Relaxed structures: MoC

Superlattices of MoC and VC were built with (0001) interfaces. Each has n planes of Mo and then n of V, and n was varied. Each stands free: its atoms and lattice relaxed, so the two kinds of layer share one in-plane lattice. The two pure crystals are given unstrained, in the same structure.

MoC (P63/mmc), relaxed in PBEsol (VASP):
{"group": "P6_3/mmc", "cell": {"a": 2.892, "c": 11.314}, "sites": [["C", "4f", "1/3", "2/3", 0.1269], ["Mo", "2a", 0, 0, 0], ["Mo", "2b", 0, 0, 0.25]]}

VMoC2 (P3m1), 4 + 4 superlattice, spin-polarized, relaxed in PBEsol (VASP):
{"group": "P3m1", "cell": {"a": 2.87, "c": 21.72}, "sites": [["C", "1b", "1/3", "2/3", 0.0737], ["C", "1b", "1/3", "2/3", 0.195], ["C", "1b", "1/3", "2/3", 0.5517], ["C", "1b", "1/3", "2/3", 0.6802], ["C", "1c", "2/3", "1/3", 0.3115], ["C", "1c", "2/3", "1/3", 0.433], ["C", "1c", "2/3", "1/3", 0.8131], ["C", "1c", "2/3", "1/3", 0.9417], ["Mo", "1a", 0, 0, 0.0086], ["Mo", "1a", 0, 0, 0.6162], ["Mo", "1a", 0, 0, 0.7469], ["Mo", "1a", 0, 0, 0.8776], ["V", "1a", 0, 0, 0.1346], ["V", "1a", 0, 0, 0.253], ["V", "1a", 0, 0, 0.3721], ["V", "1a", 0, 0, 0.4912]]}

VC (P63/mmc), spin-polarized, relaxed in PBEsol (VASP):
{"group": "P6_3/mmc", "cell": {"a": 2.839, "c": 10.403}, "sites": [["C", "4f", "1/3", "2/3", 0.1229], ["V", "2a", 0, 0, 0], ["V", "2b", 0, 0, 0.25]]}
